Tetragonal Y6Co4NiPd from first principles

This crystal was modelled from Y3Co2Ni (P4/mmm) by replacing 50% of the Ni by Pd in an ordered pattern.

Our DFT code relaxed the cell in r2SCAN, with our DFT code's soft PAW datasets, plane waves to 500 eV, Gaussian smearing of 0.1 eV. A copy was also relaxed with the hybrid HSE06 (our DFT code) and PBEsol (our DFT code).

Computing times, on virtual CPUs of a shared AMD EPYC server
Method | k-points | One run
r2SCAN (our DFT code) | 7×7×7 | 2 min on 2 CPUs
PBEsol (our DFT code) | 7×7×7 | 2.2 min on 1 CPU
mBEEF (VASP) | 7×7×7 | not given
r2SCAN (our DFT code, second run) | 7×7×7 | 63 s on 2 CPUs
HSE06 (our DFT code) | 7×7×7 | 1.8 min on 16 CPUs
HISS (our DFT code) | 7×7×7 | 2 min on 16 CPUs
PBEsol+DMFT (w2dynamics) | 8×8×8 | not given
One run is the wall time to compute the 12-atom cell from scratch, at fixed geometry with those k-points, plus any analysis of its bands, orbitals and charges, which differs between methods. DMFT's k-points and times are for primitive cells, which can have fewer atoms, and one run covers its bands and all the iterations of its loop.

r2SCAN tends to overstate a metal's moments. HSE06 tends to make a metal's bands too wide and its moments too large, so a GGA is often nearer to measurement. Bulk Y6Co4NiPd was computed with parallel spins. At its relaxed geometry under PBEsol, the lower of two antiparallel starts ends within 15 meV per magnetic atom, so the true order is left open. That test may not hold for r2SCAN, which finds much larger moments.

data_Y6Co4NiPd
_symmetry_space_group_name_H-M 'I4/mmm'
_symmetry_Int_Tables_number 139
_cell_length_a 4.826
_cell_length_b 4.826
_cell_length_c 20.358
_cell_angle_alpha 90
_cell_angle_beta 90
_cell_angle_gamma 90
loop_
_atom_site_label
_atom_site_fract_x
_atom_site_fract_y
_atom_site_fract_z
Co1 0 0 0.3343
Co2 0 0 0.165
Pd1 0 0 0.5
Ni1 0 0 0
Y1 0 0.5 0.25
Y2 0 0.5 0.0853

Property | r2SCAN | HSE06 | PBEsol
Formation energy (eV/atom) | −0.302 | −0.482 | −0.267
Spin moment per atom (μB) | 0.19 | 0.19 | 0.16
Volume per atom (Å³) | 19.76 | 20.54 | 18.54
Bulk modulus (GPa) | n/a | n/a | 95

It has no band gap in r2SCAN. It has none in HSE06 or HISS either. Dynamical mean-field theory (PBEsol+DMFT in w2dynamics; U = 7.3 eV and J = 0.88 eV on Co d; U = 8.5 eV and J = 0.93 eV on Ni d; U = 5.1 eV and J = 0.7 eV on Pd d) describes the paramagnet at 600 K. Such results depend on U and J. The paramagnet is a Fermi liquid. It has a mass enhancement of 2.0 and no large unscreened d moment.

At 0 K, r2SCAN finds no imaginary vibration at the zone centre, though the machine-learned potential SevenNet-0 finds it unstable, with imaginary vibration at the zone centre (down to 35i cm⁻¹). Its r2SCAN energy of mixing from Y3Co2Ni and Y3Co2Pd in the P4/mmm structure is +5 meV/atom.